Relaxed structures: CoNi3Si2

In CoNi3Si2, one Si atom in 8 (next to 4 Co and 6 Ni) was replaced by Ge, As or Sb. All runs used one cell of 24 atoms, in which the atoms and the lattice relaxed.

CoNi3Si2 (Pmc21), relaxed in PBEsol (VASP):
{"group": "Pmc2_1", "cell": {"a": 3.65, "b": 7.01, "c": 4.946}, "sites": [["Co", "2a", 0, 0.4563, 0.5446], ["Ni", "2a", 0, 0.1881, 0.1681], ["Ni", "2b", 0.5, 0.0432, 0.4534], ["Ni", "2b", 0.5, 0.3108, 0.8355], ["Si", "2a", 0, 0.1397, 0.707], ["Si", "2b", 0.5, 0.3676, 0.2913]]}

Ge substituting for Si (next to 4 Co and 6 Ni) in CoNi3Si2 (Pmc21), 1 in 8, relaxed in r2SCAN (VASP):
24
Lattice="-3.6578 0.0023 -4.9992 3.6578 0.0023 -4.9992 0 -7.0224 0.0033" pbc="T T T"
Si 0.002 -6.052 -8.549
Ni -0.002 -1.316 -8.333
Co -0.03 -3.819 -7.737
Ni -1.829 -6.7 -7.272
Ni 1.829 -6.721 -7.276
Ni -1.829 -2.17 -6.687
Ni 1.829 -2.148 -6.683
Si -1.829 -4.42 -6.431
Ge 1.829 -4.441 -6.441
Si -0.005 -0.969 -6.055
Ni -0.031 -5.715 -5.818
Co -0.017 -3.169 -5.214
Ni -1.829 -0.324 -4.769
Ni 1.829 -0.328 -4.773
Ni -1.829 -4.839 -4.182
Ni 1.829 -4.856 -4.146
Si -1.829 -2.583 -3.932
Si 1.829 -2.591 -3.936
Si -0.002 -6.054 -3.549
Ni 0.002 -1.318 -3.334
Co 0.03 -3.822 -2.737
Si 0.005 -0.971 -1.056
Ni 0.031 -5.718 -0.818
Co 0.017 -3.172 -0.215

Ge substituting for Si (next to 4 Co and 6 Ni) in CoNi3Si2 (Pmc21), 1 in 8, relaxed in PBEsol (VASP):
24
Lattice="-3.661 0.003 -4.9671 3.661 0.003 -4.9671 0 -7.0285 0.0043" pbc="T T T"
Si 0.003 -6.044 -8.476
Ni -0.002 -1.312 -8.286
Co -0.026 -3.806 -7.686
Ni -1.83 -6.726 -7.223
Ni 1.83 -6.742 -7.226
Ni -1.83 -2.176 -6.638
Ni 1.83 -2.153 -6.635
Ge 1.83 -4.452 -6.409
Si -1.83 -4.435 -6.409
Si -0.005 -0.981 -5.999
Ni -0.03 -5.724 -5.786
Co -0.015 -3.188 -5.181
Ni -1.83 -0.303 -4.738
Ni 1.83 -0.307 -4.742
Ni -1.83 -4.837 -4.153
Ni 1.83 -4.856 -4.109
Si -1.83 -2.574 -3.923
Si 1.83 -2.582 -3.927
Si -0.003 -6.047 -3.509
Ni 0.002 -1.315 -3.319
Co 0.026 -3.809 -2.718
Si 0.005 -0.984 -1.032
Ni 0.03 -5.727 -0.819
Co 0.015 -3.191 -0.214

As substituting for Si (next to 4 Co and 6 Ni) in CoNi3Si2 (Pmc21), 1 in 8, relaxed in r2SCAN (VASP):
24
Lattice="-3.649 -0.009 -5.0555 3.649 -0.009 -5.0555 0 -7.0008 -0.0128" pbc="T T T"
Si 0.003 -6.076 -8.698
Ni 0.004 -1.338 -8.413
Co 0.01 -3.87 -7.824
Ni -1.824 -6.677 -7.375
Ni 1.824 -6.67 -7.378
Ni 1.824 -2.146 -6.797
Ni -1.824 -2.167 -6.741
Si -1.824 -4.41 -6.525
As 1.824 -4.409 -6.465
Si 0.002 -0.966 -6.141
Ni -0.022 -5.707 -5.9
Co 0.011 -3.146 -5.265
Ni 1.824 -0.374 -4.823
Ni -1.824 -0.341 -4.828
Ni -1.824 -4.837 -4.292
Ni 1.824 -4.851 -4.202
Si -1.824 -2.588 -4.005
Si 1.824 -2.601 -3.91
Si -0.003 -6.067 -3.642
Ni -0.004 -1.329 -3.358
Co -0.01 -3.862 -2.768
Si -0.002 -0.957 -1.085
Ni 0.022 -5.698 -0.844
Co -0.011 -3.138 -0.209

As substituting for Si (next to 4 Co and 6 Ni) in CoNi3Si2 (Pmc21), 1 in 8, relaxed in PBEsol (VASP):
24
Lattice="-3.6581 -0.0075 -4.9933 3.6581 -0.0075 -4.9933 0 -7.0181 -0.0106" pbc="T T T"
Si 0.003 -6.072 -8.561
Ni 0.004 -1.335 -8.323
Co 0.01 -3.85 -7.726
Ni -1.829 -6.721 -7.278
Ni 1.829 -6.714 -7.281
Ni -1.829 -2.18 -6.654
Ni 1.829 -2.154 -6.694
Si -1.829 -4.436 -6.467
As 1.829 -4.432 -6.41
Si -0.001 -0.985 -6.037
Ni -0.019 -5.723 -5.838
Co 0.008 -3.183 -5.205
Ni -1.829 -0.312 -4.766
Ni 1.829 -0.335 -4.762
Ni -1.829 -4.843 -4.225
Ni 1.829 -4.854 -4.135
Si -1.829 -2.579 -3.973
Si 1.829 -2.586 -3.901
Si -0.003 -6.064 -3.568
Ni -0.004 -1.328 -3.33
Co -0.01 -3.842 -2.732
Si 0.001 -0.977 -1.044
Ni 0.019 -5.715 -0.845
Co -0.008 -3.176 -0.211

Sb substituting for Si (next to 4 Co and 6 Ni) in CoNi3Si2 (Pmc21), 1 in 8, relaxed in r2SCAN (VASP):
24
Lattice="-3.693 0.0124 -5.0504 3.693 0.0124 -5.0504 0 -7.0814 0.0177" pbc="T T T"
Si 0.001 -6.1 -8.62
Ni -0.009 -1.304 -8.425
Co -0.098 -3.814 -7.837
Ni 1.847 -6.812 -7.369
Ni -1.847 -6.747 -7.349
Ni -1.847 -2.159 -6.771
Ni 1.846 -2.09 -6.755
Sb 1.847 -4.483 -6.508
Si -1.847 -4.413 -6.45
Si -0.019 -0.97 -6.127
Ni -0.102 -5.791 -5.831
Co -0.045 -3.148 -5.258
Ni -1.847 -0.34 -4.821
Ni 1.846 -0.325 -4.839
Ni -1.847 -4.876 -4.187
Ni 1.847 -4.922 -4.117
Si -1.846 -2.588 -3.954
Si 1.846 -2.595 -3.983
Si -0.001 -6.112 -3.569
Ni 0.009 -1.316 -3.374
Co 0.098 -3.826 -2.786
Si 0.019 -0.983 -1.077
Ni 0.102 -5.804 -0.781
Co 0.045 -3.16 -0.208

Sb substituting for Si (next to 4 Co and 6 Ni) in CoNi3Si2 (Pmc21), 1 in 8, relaxed in PBEsol (VASP):
24
Lattice="-3.6972 0.0132 -5.008 3.6972 0.0132 -5.008 0 -7.0852 0.0187" pbc="T T T"
Si 0.003 -6.089 -8.528
Ni -0.008 -1.299 -8.365
Co -0.086 -3.794 -7.769
Ni -1.849 -6.776 -7.286
Ni 1.849 -6.829 -7.303
Ni -1.849 -2.165 -6.704
Ni 1.849 -2.096 -6.689
Sb 1.849 -4.495 -6.456
Si -1.849 -4.43 -6.425
Si -0.018 -0.984 -6.056
Ni -0.103 -5.798 -5.792
Co -0.041 -3.172 -5.215
Ni -1.849 -0.315 -4.78
Ni 1.849 -0.301 -4.8
Ni -1.849 -4.872 -4.155
Ni 1.849 -4.918 -4.061
Si 1.849 -2.583 -3.965
Si -1.849 -2.576 -3.941
Si -0.003 -6.102 -3.52
Ni 0.008 -1.312 -3.357
Co 0.086 -3.807 -2.761
Si 0.018 -0.997 -1.048
Ni 0.103 -5.811 -0.784
Co 0.041 -3.185 -0.207
